Relaxed structures: Ni3CdN

In Ni3CdN, every Ni atom was replaced by Mg, V or Co. Each began in the structure of Ni3CdN, and the atoms and the lattice relaxed within its symmetry.

Ni3CdN (Pm-3m), relaxed in PBE (VASP):
{"group": "Pm-3m", "cell": {"a": 3.861}, "sites": [["Cd", "1a", 0, 0, 0], ["N", "1b", 0.5, 0.5, 0.5], ["Ni", "3c", 0, 0.5, 0.5]]}

Ni3CdN (Pm-3m), relaxed in r2SCAN (VASP):
{"group": "Pm-3m", "cell": {"a": 3.823}, "sites": [["Cd", "1a", 0, 0, 0], ["N", "1b", 0.5, 0.5, 0.5], ["Ni", "3c", 0, 0.5, 0.5]]}

Mg3CdN (Pm-3m), relaxed in PBEsol (Quantum ESPRESSO):
{"group": "Pm-3m", "cell": {"a": 4.326}, "sites": [["Cd", "1a", 0, 0, 0], ["Mg", "3c", 0, 0.5, 0.5], ["N", "1b", 0.5, 0.5, 0.5]]}

V3CdN (Pm-3m), spin-polarized, relaxed in PBEsol (Quantum ESPRESSO) (doubtful):
{"group": "Pm-3m", "cell": {"a": 3.964}, "sites": [["Cd", "1a", 0, 0, 0], ["N", "1b", 0.5, 0.5, 0.5], ["V", "3c", 0, 0.5, 0.5]]}

V3CdN (Pm-3m), spin-polarized, relaxed in r2SCAN (VASP) (doubtful):
{"group": "Pm-3m", "cell": {"a": 4.037}, "sites": [["Cd", "1a", 0, 0, 0], ["N", "1b", 0.5, 0.5, 0.5], ["V", "3c", 0, 0.5, 0.5]]}

Co3CdN (Pm-3m), spin-polarized, relaxed in PBE (VASP):
{"group": "Pm-3m", "cell": {"a": 3.845}, "sites": [["Cd", "1a", 0, 0, 0], ["Co", "3c", 0, 0.5, 0.5], ["N", "1b", 0.5, 0.5, 0.5]]}

V3CdN (Pm-3m), held on the lattice of Ni3CdN, relaxed in PBE (VASP):
{"group": "Pm-3m", "cell": {"a": 3.861}, "sites": [["Cd", "1a", 0, 0, 0], ["N", "1b", 0.5, 0.5, 0.5], ["V", "3c", 0, 0.5, 0.5]]}
